Trigonal Ge4Sn2STe5 from first principles

Ge4Sn2STe5 was modelled from Pb4Sn2STe5 (P3m1; itself made from PbTe by substitution) by replacing Pb by Ge.

How was it computed?
The geometry is from PBEsol (our DFT code, 420 eV cutoff) under symmetry constraints. Single-point runs followed with the hybrid HSE06 (VASP). Values from the machine-learned potential MACE-MPA-0 follow a separate relaxation.

Computing times, on virtual CPUs of a shared AMD EPYC server
Method | k-points | One run
PBEsol (our DFT code) | 9×9×2 | 91 s on 1 CPU
r2SCAN (our DFT code) | 9×9×2 | 85 s on 1 CPU
TASK (VASP) | 9×9×2 | not given
HSE06 (VASP) | 8×8×2 | not given
TPSSh (VASP) | 4×4×1 | not given
MACE-MPA-0 | n/a | under 1 s on 1 CPU
One run is the wall time to compute the 12-atom cell from scratch, at fixed geometry with those k-points, plus any analysis of its bands, orbitals and charges, which differs between methods. HSE06 (VASP) takes its exact exchange from every second k-point along each axis. Semilocal runs correct the energies, forces and stresses of TPSSh (VASP) for a coarse k-mesh, and a single run's time leaves them out.

Spin-orbit coupling is left out of the properties listed below, though the crystal holds Te. The formation energy's elemental references include the S8 molecule.

Where are the atoms?
The crystal is trigonal, P3m1 (No. 156), with a = 4.189 Å, c = 20.961 Å. Its sites are S 1b (1/3, 2/3, 0.6619); Sn 1c (2/3, 1/3, 0.5990), 1b (1/3, 2/3, 0.9180); Te 1a (0, 0, 0.0028), 1b (1/3, 2/3, 0.1661), 1c (2/3, 1/3, 0.3302), 1a (0, 0, 0.4943), 1c (2/3, 1/3, 0.8127); Ge 1c (2/3, 1/3, 0.0940), 1a (0, 0, 0.2581), 1b (1/3, 2/3, 0.4225), 1a (0, 0, 0.7405).

What does the calculation predict?
Method | Band gap (eV) | Formation energy (eV/atom) | Volume per atom (Å³) | Bulk modulus (GPa)
PBEsol | 0.26 | −0.179 | 26.55 | 43
HSE06 | 0.43 | n/a | n/a | n/a
MACE-MPA-0 | n/a | −0.183 | 28.88 | 29

What is known of its stability?
The polar vibrations of monochalcogenides of Ge, Sn or Pb are sensitive to the pseudopotential, the basis and, with a narrow gap or none, the k-mesh. Under one functional, two programs can differ on them by tens of cm⁻¹, and even on whether the cell is stable, so a difference between methods needn't come from the functional. At 0 K, PBEsol finds no imaginary vibration at the zone centre.